Relaxed structures: CaPtGa5

In CaPtGa5, one Ga atom in 20 (12-fold site) was replaced by Al, Zn or Cd. All runs used one cell of 28 atoms, in which the atoms and the lattice relaxed.

CaPtGa5 (P4/mmm), relaxed in r2SCAN:
{"group": "P4/mmm", "cell": {"a": 4.374, "c": 6.796}, "sites": [["Ca", "1a", 0, 0, 0], ["Ga", "1c", 0.5, 0.5, 0], ["Ga", "4i", 0, 0.5, 0.2974], ["Pt", "1b", 0, 0, 0.5]]}

CaPtGa5 (P4/mmm), relaxed in PBEsol:
{"group": "P4/mmm", "cell": {"a": 4.345, "c": 6.765}, "sites": [["Ca", "1a", 0, 0, 0], ["Ga", "1c", 0.5, 0.5, 0], ["Ga", "4i", 0, 0.5, 0.2957], ["Pt", "1b", 0, 0, 0.5]]}

CaPtGa5 (P4/mmm), relaxed in r2SCAN+SOC:
{"group": "P4/mmm", "cell": {"a": 4.371, "c": 6.795}, "sites": [["Ca", "1a", 0, 0, 0], ["Ga", "1c", 0.5, 0.5, 0], ["Ga", "4i", 0, 0.5, 0.2976], ["Pt", "1b", 0, 0, 0.5]]}

Al substituting for Ga (12-fold site) in CaPtGa5 (P4/mmm), 1 in 20, relaxed in r2SCAN:
{"group": "I4/mmm", "cell": {"a": 8.749, "c": 13.568}, "sites": [["Al", "2b", 0, 0, 0.5], ["Ca", "8h", 0.248, 0.248, 0], ["Ga", "2a", 0, 0, 0], ["Ga", "4c", 0, 0.5, 0], ["Ga", "16n", 0, 0.246, 0.3525], ["Ga", "16n", 0, 0.2519, 0.1496], ["Pt", "8f", 0.25, 0.25, 0.25]]}

Al substituting for Ga (12-fold site) in CaPtGa5 (P4/mmm), 1 in 20, relaxed in PBEsol:
{"group": "I4/mmm", "cell": {"a": 8.69, "c": 13.517}, "sites": [["Al", "2b", 0, 0, 0.5], ["Ca", "8h", 0.2482, 0.2482, 0], ["Ga", "2a", 0, 0, 0], ["Ga", "4c", 0, 0.5, 0], ["Ga", "16n", 0, 0.2466, 0.3532], ["Ga", "16n", 0, 0.2515, 0.1486], ["Pt", "8f", 0.25, 0.25, 0.25]]}

Al substituting for Ga (12-fold site) in CaPtGa5 (P4/mmm), 1 in 20, relaxed in r2SCAN+SOC:
{"group": "I4/mmm", "cell": {"a": 8.742, "c": 13.566}, "sites": [["Al", "2b", 0, 0, 0.5], ["Ca", "8h", 0.248, 0.248, 0], ["Ga", "2a", 0, 0, 0], ["Ga", "4c", 0, 0.5, 0], ["Ga", "16n", 0, 0.246, 0.3524], ["Ga", "16n", 0, 0.2521, 0.1498], ["Pt", "8f", 0.25, 0.25, 0.25]]}

Zn substituting for Ga (12-fold site) in CaPtGa5 (P4/mmm), 1 in 20, relaxed in r2SCAN:
{"group": "I4/mmm", "cell": {"a": 8.733, "c": 13.593}, "sites": [["Ca", "8h", 0.2483, 0.2483, 0], ["Ga", "2a", 0, 0, 0], ["Ga", "4c", 0, 0.5, 0], ["Ga", "16n", 0, 0.2448, 0.3523], ["Ga", "16n", 0, 0.2523, 0.1494], ["Pt", "8f", 0.25, 0.25, 0.25], ["Zn", "2b", 0, 0, 0.5]]}

Zn substituting for Ga (12-fold site) in CaPtGa5 (P4/mmm), 1 in 20, relaxed in PBEsol:
{"group": "I4/mmm", "cell": {"a": 8.674, "c": 13.533}, "sites": [["Ca", "8h", 0.2484, 0.2484, 0.5], ["Ga", "2b", 0, 0, 0.5], ["Ga", "4c", 0, 0.5, 0], ["Ga", "16n", 0, 0.2449, 0.1467], ["Ga", "16n", 0, 0.252, 0.3515], ["Pt", "8f", 0.25, 0.25, 0.25], ["Zn", "2a", 0, 0, 0]]}

Zn substituting for Ga (12-fold site) in CaPtGa5 (P4/mmm), 1 in 20, relaxed in r2SCAN+SOC:
{"group": "I4/mmm", "cell": {"a": 8.727, "c": 13.587}, "sites": [["Ca", "8h", 0.2484, 0.2484, 0], ["Ga", "2a", 0, 0, 0], ["Ga", "4c", 0, 0.5, 0], ["Ga", "16n", 0, 0.2448, 0.3522], ["Ga", "16n", 0, 0.2523, 0.1495], ["Pt", "8f", 0.25, 0.25, 0.25], ["Zn", "2b", 0, 0, 0.5]]}

Cd substituting for Ga (12-fold site) in CaPtGa5 (P4/mmm), 1 in 20, relaxed in r2SCAN:
{"group": "I4/mmm", "cell": {"a": 8.77, "c": 13.654}, "sites": [["Ca", "8h", 0.2459, 0.2459, 0], ["Cd", "2b", 0, 0, 0.5], ["Ga", "2a", 0, 0, 0], ["Ga", "4c", 0, 0.5, 0], ["Ga", "16n", 0, 0.2505, 0.1498], ["Ga", "16n", 0, 0.2521, 0.351], ["Pt", "8f", 0.25, 0.25, 0.25]]}

Cd substituting for Ga (12-fold site) in CaPtGa5 (P4/mmm), 1 in 20, relaxed in PBEsol:
{"group": "I4/mmm", "cell": {"a": 8.71, "c": 13.583}, "sites": [["Ca", "8h", 0.246, 0.246, 0], ["Cd", "2b", 0, 0, 0.5], ["Ga", "2a", 0, 0, 0], ["Ga", "4c", 0, 0.5, 0], ["Ga", "16n", 0, 0.2505, 0.1489], ["Ga", "16n", 0, 0.2524, 0.352], ["Pt", "8f", 0.25, 0.25, 0.25]]}

Cd substituting for Ga (12-fold site) in CaPtGa5 (P4/mmm), 1 in 20, relaxed in r2SCAN+SOC:
{"group": "I4/mmm", "cell": {"a": 8.765, "c": 13.641}, "sites": [["Ca", "8h", 0.2459, 0.2459, 0], ["Cd", "2b", 0, 0, 0.5], ["Ga", "2a", 0, 0, 0], ["Ga", "4c", 0, 0.5, 0], ["Ga", "16n", 0, 0.2504, 0.1498], ["Ga", "16n", 0, 0.2519, 0.3509], ["Pt", "8f", 0.25, 0.25, 0.25]]}
